Relaxed structures: TiTaSi4

One point defect at a time was put into TiTaSi4: Si vacancy (site 2 of 4); Si vacancy (site 4 of 4); Ti vacancy. The perfect cell has 30 atoms. Its lattice was held, and the atoms relaxed.

A neutral Si vacancy (site 4 of 4) in TiTaSi4 (Amm2), 30-atom cell, relaxed in PBEsol (VASP):
29
Lattice="-3.5758 -1.7643 -6.7785 3.5758 1.7643 -6.7785 3.5758 -7.0572 0" pbc="T T T"
Ti 1.788 -3.529 -12.177
Si 1.881 -5.422 -10.209
Si 0.057 -3.559 -10.212
Si 3.519 -3.498 -10.212
Si 1.694 -1.635 -10.209
Ta -0.005 -5.292 -8.223
Ta 3.574 -5.244 -8.161
Ta 0.002 -1.813 -8.161
Ta 3.581 -1.766 -8.223
Si 1.788 -7.058 -7.56
Si 1.787 0.001 -7.56
Si -1.822 -3.535 -7.487
Si 1.788 -3.529 -7.529
Si 5.398 -3.522 -7.487
Si 0 0 -5.953
Si 0.008 -3.522 -5.939
Si 3.568 -3.535 -5.939
Si 0.01 -7.121 -5.796
Si 3.566 0.064 -5.796
Ti 1.774 -5.298 -5.392
Ti 5.317 -5.301 -5.447
Ti -1.742 -1.757 -5.447
Ti 1.801 -1.759 -5.392
Si 1.661 -7.157 -3.428
Si 3.542 -5.343 -3.445
Si 1.788 -3.529 -3.44
Si 0.034 -1.714 -3.445
Si 1.914 0.1 -3.428
Ta 0 0 -1.432
